Computed properties of Nb6Si2BC (C2/m)

This crystal was built from Zr3SiC (Cmcm) by making a 1 + 1 superlattice of C and B (001) planes (on the ordered crystal's own axes), then replacing Zr by Nb.

How was it computed?
VASP relaxed the cell in r2SCAN, with PBE PAW potentials (B, C, Si, Nb_sv), a 520 eV cutoff, Gaussian smearing of 0.1 eV. A copy was also relaxed with the machine-learned potential PET-OMat-S.

Computing times, on virtual CPUs of a shared Intel Xeon server
Method | k-points | One run
r2SCAN (VASP) | 9×9×3 | not given
r2SCAN (GPAW) | 9×9×3 | 5.8 min on 8 CPUs
TM (VASP) | 9×9×3 | not given
PET-OMat-S | n/a | under 1 s on 1 CPU
One run is the wall time to compute the 10-atom cell from scratch, at fixed geometry with those k-points, plus any analysis of its bands, orbitals and charges, which differs between methods.

The formation energy's elemental references include diamond-cubic C. The density of states is a broadened average over interpolated bands, and can be 20% or more from the value at the Fermi level itself.

Where are the atoms?
{"space_group": "C2/m (No. 12)", "abc_angstrom": [10.395, 3.367, 8.367], "angles": [90, 90.15, 90], "sites": [["B", "2a", 0, 0, 0], ["C", "2c", 0, 0, 0.5], ["Si", "4i", 0.7467, 0, 0.2501], ["Nb", "4i", 0.0583, 0, 0.2543], ["Nb", "4i", 0.3614, 0, 0.0564], ["Nb", "4i", 0.3643, 0, 0.4452]]}

What does the calculation predict?
Formation energy (eV/atom): r2SCAN gives −0.697, PET-OMat-S gives −0.637
Volume per atom (Å³): r2SCAN gives 14.64, PET-OMat-S gives 14.87
Bulk modulus (GPa): PET-OMat-S gives 206
Density of states at E_F (states/eV per atom): r2SCAN gives 0.38

It has no band gap in r2SCAN, and the states at the Fermi level are mainly Nb d.

What is known of its stability?
At 0 K, PET-OMat-S finds no imaginary vibration in a supercell of 80 atoms.